Relaxed structures: GeSi4C

Films of GeSi4C with (11-20) faces were cut to different thicknesses. Each has the bulk's composition, and bare surfaces. Indices refer to the conventional cell of the ordered crystal (P3m1). The in-plane lattice was held at the bulk's, and all atoms relaxed.

GeSi4C (P3m1), relaxed in PBEsol:
{"group": "P3m1", "cell": {"a": 3.604, "c": 9.032}, "sites": [["C", "1a", 0, 0, 0.7473], ["Ge", "1c", "2/3", "1/3", 0.4278], ["Si", "1a", 0, 0, 0.537], ["Si", "1b", "1/3", "2/3", 0.0658], ["Si", "1b", "1/3", "2/3", 0.8065], ["Si", "1c", "2/3", "1/3", 0.1656]]}

The (11-20) surface of GeSi4C (P3m1), 3.6 Å film, relaxed in PBEsol:
12
Lattice="9.0342 0 0 0 6.2408 0 0 0 14.802" pbc="T T F"
Ge 5.33 4.82 5.99
Si 8.498 1.013 6.138
Si 7.429 5.391 7.113
Si 1.507 1.377 7.238
C 2.391 2.972 7.232
Si 4.207 0.03 7.442
Si 4.207 3.15 7.36
Si 1.507 4.497 7.564
C 2.391 6.092 7.57
Si 7.429 2.27 7.689
Si 8.498 4.133 8.664
Ge 5.33 1.699 8.812

The (11-20) surface of GeSi4C (P3m1), 5.4 Å film, relaxed in PBEsol:
18
Lattice="9.0342 0 0 0 6.2408 0 0 0 16.604" pbc="T T F"
Si 8.489 1.154 6.002
Ge 5.06 5.513 5.99
Si 7.379 5.491 6.895
Si 4.281 3.409 7.029
Si 1.555 1.181 7.074
C 2.496 2.835 7.5
Si 7.882 1.549 8.302
Ge 5.462 1.676 8.302
Si 8.287 3.891 8.302
Si 1.526 4.282 8.302
Si 4.148 5.77 8.302
C 2.255 6.076 8.302
C 2.496 2.835 9.104
Si 1.555 1.181 9.53
Si 4.281 3.409 9.575
Si 7.379 5.491 9.709
Si 8.489 1.154 10.602
Ge 5.06 5.513 10.614

The (11-20) surface of GeSi4C (P3m1), 7.2 Å film, relaxed in PBEsol:
24
Lattice="9.0342 0 0 0 6.2408 0 0 0 18.406" pbc="T T F"
Si 8.603 1.148 5.932
Ge 5.036 5.455 5.884
Si 4.152 3.379 6.82
Si 7.403 5.551 6.752
Si 1.595 1.229 7.188
C 2.431 2.906 7.151
Si 7.678 1.804 8.043
Si 4.208 5.998 8.174
Ge 5.269 1.9 8.262
Si 8.362 4.068 8.291
C 2.291 6.117 8.332
Si 1.694 4.13 8.357
Si 1.694 1.01 10.049
Si 8.362 0.948 10.115
C 2.291 2.996 10.074
Ge 5.269 5.02 10.144
Si 4.208 2.878 10.232
Si 7.678 4.924 10.363
Si 1.595 4.349 11.218
C 2.431 6.027 11.255
Si 4.152 0.259 11.586
Si 7.403 2.43 11.654
Ge 5.036 2.335 12.522
Si 8.603 4.269 12.474
